Relaxed structures: BiAs3S6

In BiAs3S6, a fraction x of the As atoms was replaced by P. Every composition used one cell of 20 atoms with 6 of these sites, and the atoms and the lattice relaxed.

BiAs2PS6 (Pm), unstable to distortion according to a learned potential, relaxed in rVV10:
{"group": "Pm", "cell": {"a": 11.426, "b": 3.718, "c": 11.457, "beta": 106.9}, "sites": [["As", "1a", 0.0737, 0, 0.3371], ["As", "1a", 0.4002, 0, 0.8653], ["As", "1a", 0.6363, 0, 0.5477], ["As", "1b", 0.3523, 0.5, 0.4472], ["Bi", "1a", 0.8334, 0, 0.9849], ["Bi", "1b", 0.1812, 0.5, 0.0108], ["P", "1b", 0.6106, 0.5, 0.1307], ["P", "1b", 0.9117, 0.5, 0.6639], ["S", "1a", 0.0282, 0, 0.8719], ["S", "1a", 0.2443, 0, 0.2702], ["S", "1a", 0.3941, 0, 0.0633], ["S", "1a", 0.4247, 0, 0.5962], ["S", "1a", 0.7421, 0, 0.1976], ["S", "1a", 0.861, 0, 0.5285], ["S", "1b", 0.1386, 0.5, 0.4839], ["S", "1b", 0.2534, 0.5, 0.7963], ["S", "1b", 0.5711, 0.5, 0.401], ["S", "1b", 0.6103, 0.5, 0.945], ["S", "1b", 0.7569, 0.5, 0.7308], ["S", "1b", 0.976, 0.5, 0.1279]]}

Bi2As3P3S12 (Pm), unstable to distortion according to a learned potential, relaxed in rVV10:
{"group": "Pm", "cell": {"a": 11.441, "b": 3.687, "c": 11.446, "beta": 106.67}, "sites": [["As", "1b", 0.3651, 0.5, 0.4594], ["As", "1b", 0.6002, 0.5, 0.1369], ["As", "1b", 0.9271, 0.5, 0.6761], ["Bi", "1a", 0.8151, 0, 0.9823], ["Bi", "1b", 0.1682, 0.5, 0.0203], ["P", "1a", 0.0869, 0, 0.3266], ["P", "1a", 0.3859, 0, 0.8664], ["P", "1a", 0.6651, 0, 0.5495], ["S", "1a", 0.0218, 0, 0.8705], ["S", "1a", 0.2396, 0, 0.2588], ["S", "1a", 0.3857, 0, 0.0529], ["S", "1a", 0.4224, 0, 0.5995], ["S", "1a", 0.7461, 0, 0.203], ["S", "1a", 0.8522, 0, 0.5201], ["S", "1b", 0.1406, 0.5, 0.4645], ["S", "1b", 0.2548, 0.5, 0.8], ["S", "1b", 0.5972, 0.5, 0.4177], ["S", "1b", 0.6031, 0.5, 0.9378], ["S", "1b", 0.7552, 0.5, 0.7338], ["S", "1b", 0.9681, 0.5, 0.1241]]}

Bi2AsP5S12 (Pm), unstable to distortion according to a learned potential, relaxed in rVV10:
{"group": "Pm", "cell": {"a": 11.453, "b": 3.634, "c": 11.616, "beta": 109.28}, "sites": [["As", "1b", 0.5395, 0.5, 0.6277], ["Bi", "1a", 0.0146, 0, 0.1714], ["Bi", "1b", 0.9901, 0.5, 0.8322], ["P", "1a", 0.1271, 0, 0.6187], ["P", "1a", 0.4514, 0, 0.3685], ["P", "1a", 0.6511, 0, 0.9092], ["P", "1b", 0.3549, 0.5, 0.0963], ["P", "1b", 0.873, 0.5, 0.3818], ["S", "1a", 0.1339, 0, 0.9805], ["S", "1a", 0.3808, 0, 0.5282], ["S", "1a", 0.4877, 0, 0.1426], ["S", "1a", 0.7087, 0, 0.7475], ["S", "1a", 0.8022, 0, 0.2464], ["S", "1a", 0.9414, 0, 0.6091], ["S", "1b", 0.0593, 0.5, 0.3922], ["S", "1b", 0.2004, 0.5, 0.7537], ["S", "1b", 0.2927, 0.5, 0.2548], ["S", "1b", 0.5175, 0.5, 0.8673], ["S", "1b", 0.6029, 0.5, 0.4504], ["S", "1b", 0.8705, 0.5, 0.0216]]}

BiP3S6 (P21/m), unstable to distortion according to a learned potential, relaxed in rVV10:
{"group": "P2_1/m", "cell": {"a": 11.498, "b": 3.606, "c": 11.688, "beta": 110.77}, "sites": [["Bi", "2e", 0.0137, 0.25, 0.17], ["P", "2e", 0.128, 0.25, 0.6236], ["P", "2e", 0.3552, 0.75, 0.0963], ["P", "2e", 0.4559, 0.25, 0.375], ["S", "2e", 0.0593, 0.75, 0.3933], ["S", "2e", 0.1317, 0.25, 0.9822], ["S", "2e", 0.1991, 0.75, 0.7606], ["S", "2e", 0.3004, 0.75, 0.2594], ["S", "2e", 0.3884, 0.25, 0.5281], ["S", "2e", 0.4877, 0.25, 0.139]]}
